Relaxed structures: Nb4C3

One point defect at a time was put into Nb4C3: C vacancy (site 2 of 2); Nb vacancy (3-fold site); N interstitial. The perfect cell has 28 atoms. Its lattice was held, and the atoms relaxed.

A neutral C vacancy (site 2 of 2) in Nb4C3 (R-3m), 28-atom cell, relaxed in PBEsol:
{"group": "R-3m", "cell": {"a": 6.245, "c": 30.427}, "sites": [["C", "6c", 0, 0, 0.249], ["C", "9e", 0, 0.5, 0], ["C", "18h", 0.0004, 0.5002, 0.2477], ["Nb", "6c", 0, 0, 0.1235], ["Nb", "6c", 0, 0, 0.3758], ["Nb", "18h", 0.0002, 0.5001, 0.1245], ["Nb", "18h", 0.0079, 0.5039, 0.3772]]}

A neutral Nb vacancy (3-fold site) in Nb4C3 (R-3m), 28-atom cell, relaxed in PBEsol:
{"group": "R3m", "cell": {"a": 6.245, "c": 30.427}, "sites": [["C", "3a", 0, 0, 0.2464], ["C", "3a", 0, 0, 0.7541], ["C", "3a", 0, 0, 0.9998], ["C", "9b", 0.0039, 0.502, 0.2467], ["C", "9b", 0.1668, 0.3336, 0.3333], ["C", "9b", 0.1682, 0.3365, 0.086], ["Nb", "3a", 0, 0, 0.1246], ["Nb", "3a", 0, 0, 0.3747], ["Nb", "3a", 0, 0, 0.6267], ["Nb", "9b", 0.0007, 0.5003, 0.377], ["Nb", "9b", 0.0043, 0.5022, 0.125], ["Nb", "9b", 0.0045, 0.5023, 0.6218], ["Nb", "9b", 0.17, 0.3401, 0.2096]]}

A neutral N interstitial in Nb4C3 (R-3m), 28-atom cell, relaxed in PBEsol:
{"group": "R-3m", "cell": {"a": 6.245, "c": 30.427}, "sites": [["C", "3a", 0, 0, 0], ["C", "6c", 0, 0, 0.248], ["C", "9e", 0, 0.5, 0], ["C", "18h", 0.0007, 0.5003, 0.7522], ["N", "3b", 0, 0, 0.5], ["Nb", "6c", 0, 0, 0.1247], ["Nb", "6c", 0, 0, 0.3761], ["Nb", "18h", 0.002, 0.501, 0.377], ["Nb", "18h", 0.006, 0.503, 0.1244]]}
